Relaxed structures: Ga2AsBi

Hydrostatic pressure was applied to Ga2AsBi. The atoms and the lattice relaxed at each pressure.

Ga2AsBi (I-42d), relaxed in PBEsol (VASP):
{"group": "I-42d", "cell": {"a": 6.003, "c": 11.887}, "sites": [["As", "4b", 0, 0, 0.5], ["Bi", "4a", 0, 0, 0], ["Ga", "8d", 0.2149, 0.75, 0.625]]}

Ga2AsBi (I-42d), relaxed in WC (GPAW):
{"group": "I-42d", "cell": {"a": 6.015, "c": 11.924}, "sites": [["As", "4b", 0, 0, 0.5], ["Bi", "4a", 0, 0, 0], ["Ga", "8d", 0.2166, 0.75, 0.625]]}

Ga2AsBi (I-42d), relaxed in optPBE-vdW (VASP):
{"group": "I-42d", "cell": {"a": 6.133, "c": 12.147}, "sites": [["As", "4b", 0, 0, 0.5], ["Bi", "4a", 0, 0, 0], ["Ga", "8d", 0.2159, 0.75, 0.625]]}

Ga2AsBi (I-42d), relaxed in SCAN (VASP):
{"group": "I-42d", "cell": {"a": 6.006, "c": 11.926}, "sites": [["As", "4b", 0, 0, 0.5], ["Bi", "4a", 0, 0, 0], ["Ga", "8d", 0.2175, 0.75, 0.625]]}

Ga2AsBi (I-42d), relaxed in HSE06 (VASP):
{"group": "I-42d", "cell": {"a": 6.025, "c": 11.947}, "sites": [["As", "4b", 0, 0, 0.5], ["Bi", "4a", 0, 0, 0], ["Ga", "8d", 0.2157, 0.75, 0.625]]}

Ga2AsBi (I-42d), relaxed in AM05 (SIESTA):
{"group": "I-42d", "cell": {"a": 6.052, "c": 12.007}, "sites": [["As", "4b", 0, 0, 0.5], ["Bi", "4a", 0, 0, 0], ["Ga", "8d", 0.216, 0.75, 0.625]]}

Ga2AsBi (I-42d), at 1.5 GPa, relaxed in r2SCAN (VASP):
{"group": "I-42d", "cell": {"a": 5.966, "c": 11.818}, "sites": [["As", "4b", 0, 0, 0.5], ["Bi", "4a", 0, 0, 0], ["Ga", "8d", 0.215, 0.75, 0.625]]}

Ga2AsBi (I-42d), at 1.5 GPa, relaxed in PBEsol (VASP):
{"group": "I-42d", "cell": {"a": 5.951, "c": 11.781}, "sites": [["As", "4b", 0, 0, 0.5], ["Bi", "4a", 0, 0, 0], ["Ga", "8d", 0.2147, 0.75, 0.625]]}

Ga2AsBi (I-42d), at 1.5 GPa, relaxed in WC (GPAW):
{"group": "I-42d", "cell": {"a": 5.964, "c": 11.821}, "sites": [["As", "4b", 0, 0, 0.5], ["Bi", "4a", 0, 0, 0], ["Ga", "8d", 0.2165, 0.75, 0.625]]}

Ga2AsBi (I-42d), at 1.5 GPa, relaxed in optPBE-vdW (VASP):
{"group": "I-42d", "cell": {"a": 6.069, "c": 12.018}, "sites": [["As", "4b", 0, 0, 0.5], ["Bi", "4a", 0, 0, 0], ["Ga", "8d", 0.2157, 0.75, 0.625]]}

Ga2AsBi (I-42d), at 1.5 GPa, relaxed in SCAN (VASP):
{"group": "I-42d", "cell": {"a": 5.956, "c": 11.816}, "sites": [["As", "4b", 0, 0, 0.5], ["Bi", "4a", 0, 0, 0], ["Ga", "8d", 0.2159, 0.75, 0.625]]}

Ga2AsBi (I-42d), at 1.5 GPa, relaxed in HSE06 (VASP):
{"group": "I-42d", "cell": {"a": 5.969, "c": 11.831}, "sites": [["As", "4b", 0, 0, 0.5], ["Bi", "4a", 0, 0, 0], ["Ga", "8d", 0.2154, 0.75, 0.625]]}

Ga2AsBi (I-42d), at 1.5 GPa, relaxed in AM05 (SIESTA):
{"group": "I-42d", "cell": {"a": 5.996, "c": 11.899}, "sites": [["As", "4b", 0, 0, 0.5], ["Bi", "4a", 0, 0, 0], ["Ga", "8d", 0.2157, 0.75, 0.625]]}

Ga2AsBi (I-42d), at 3 GPa, relaxed in r2SCAN (VASP):
{"group": "I-42d", "cell": {"a": 5.921, "c": 11.727}, "sites": [["As", "4b", 0, 0, 0.5], ["Bi", "4a", 0, 0, 0], ["Ga", "8d", 0.2147, 0.75, 0.625]]}

Ga2AsBi (I-42d), at 3 GPa, relaxed in PBEsol (VASP):
{"group": "I-42d", "cell": {"a": 5.905, "c": 11.688}, "sites": [["As", "4b", 0, 0, 0.5], ["Bi", "4a", 0, 0, 0], ["Ga", "8d", 0.2146, 0.75, 0.625]]}

Ga2AsBi (I-42d), at 3 GPa, relaxed in WC (GPAW):
{"group": "I-42d", "cell": {"a": 5.919, "c": 11.73}, "sites": [["As", "4b", 0, 0, 0.5], ["Bi", "4a", 0, 0, 0], ["Ga", "8d", 0.2164, 0.75, 0.625]]}

Ga2AsBi (I-42d), at 3 GPa, relaxed in optPBE-vdW (VASP):
{"group": "I-42d", "cell": {"a": 6.015, "c": 11.906}, "sites": [["As", "4b", 0, 0, 0.5], ["Bi", "4a", 0, 0, 0], ["Ga", "8d", 0.2155, 0.75, 0.625]]}

Ga2AsBi (I-42d), at 3 GPa, relaxed in SCAN (VASP):
{"group": "I-42d", "cell": {"a": 5.911, "c": 11.709}, "sites": [["As", "4b", 0, 0, 0.5], ["Bi", "4a", 0, 0, 0], ["Ga", "8d", 0.2147, 0.75, 0.625]]}

Ga2AsBi (I-42d), at 3 GPa, relaxed in HSE06 (VASP) (doubtful: the k-mesh, or the interpolation on it, may be too coarse):
{"group": "I-42d", "cell": {"a": 5.899, "c": 11.762}, "sites": [["As", "4b", 0, 0, 0.5], ["Bi", "4a", 0, 0, 0], ["Ga", "8d", 0.2153, 0.75, 0.625]]}

Ga2AsBi (I-42d), at 3 GPa, relaxed in SOGGA11-X (VASP) (doubtful: the k-mesh, or the interpolation on it, may be too coarse):
{"group": "I-42d", "cell": {"a": 5.92, "c": 11.802}, "sites": [["As", "4b", 0, 0, 0.5], ["Bi", "4a", 0, 0, 0], ["Ga", "8d", 0.2151, 0.75, 0.625]]}

Ga2AsBi (I-42d), at 3 GPa, relaxed in AM05 (SIESTA):
{"group": "I-42d", "cell": {"a": 5.947, "c": 11.798}, "sites": [["As", "4b", 0, 0, 0.5], ["Bi", "4a", 0, 0, 0], ["Ga", "8d", 0.2156, 0.75, 0.625]]}

Ga2AsBi (I-42d), at 4.5 GPa, relaxed in r2SCAN (VASP):
{"group": "I-42d", "cell": {"a": 5.878, "c": 11.647}, "sites": [["As", "4b", 0, 0, 0.5], ["Bi", "4a", 0, 0, 0], ["Ga", "8d", 0.2146, 0.75, 0.625]]}

Ga2AsBi (I-42d), at 4.5 GPa, relaxed in PBEsol (VASP):
{"group": "I-42d", "cell": {"a": 5.864, "c": 11.605}, "sites": [["As", "4b", 0, 0, 0.5], ["Bi", "4a", 0, 0, 0], ["Ga", "8d", 0.2144, 0.75, 0.625]]}

Ga2AsBi (I-42d), at 4.5 GPa, relaxed in WC (GPAW):
{"group": "I-42d", "cell": {"a": 5.878, "c": 11.648}, "sites": [["As", "4b", 0, 0, 0.5], ["Bi", "4a", 0, 0, 0], ["Ga", "8d", 0.2163, 0.75, 0.625]]}

Ga2AsBi (I-42d), at 4.5 GPa, relaxed in optPBE-vdW (VASP):
{"group": "I-42d", "cell": {"a": 5.966, "c": 11.807}, "sites": [["As", "4b", 0, 0, 0.5], ["Bi", "4a", 0, 0, 0], ["Ga", "8d", 0.2153, 0.75, 0.625]]}

Ga2AsBi (I-42d), at 4.5 GPa, relaxed in SCAN (VASP):
{"group": "I-42d", "cell": {"a": 5.868, "c": 11.633}, "sites": [["As", "4b", 0, 0, 0.5], ["Bi", "4a", 0, 0, 0], ["Ga", "8d", 0.2142, 0.75, 0.625]]}

Ga2AsBi (I-42d), at 4.5 GPa, relaxed in HSE06 (VASP):
{"group": "I-42d", "cell": {"a": 5.874, "c": 11.664}, "sites": [["As", "4b", 0, 0, 0.5], ["Bi", "4a", 0, 0, 0], ["Ga", "8d", 0.2152, 0.75, 0.625]]}

Ga2AsBi (I-42d), at 4.5 GPa, relaxed in AM05 (SIESTA):
{"group": "I-42d", "cell": {"a": 5.903, "c": 11.716}, "sites": [["As", "4b", 0, 0, 0.5], ["Bi", "4a", 0, 0, 0], ["Ga", "8d", 0.2152, 0.75, 0.625]]}
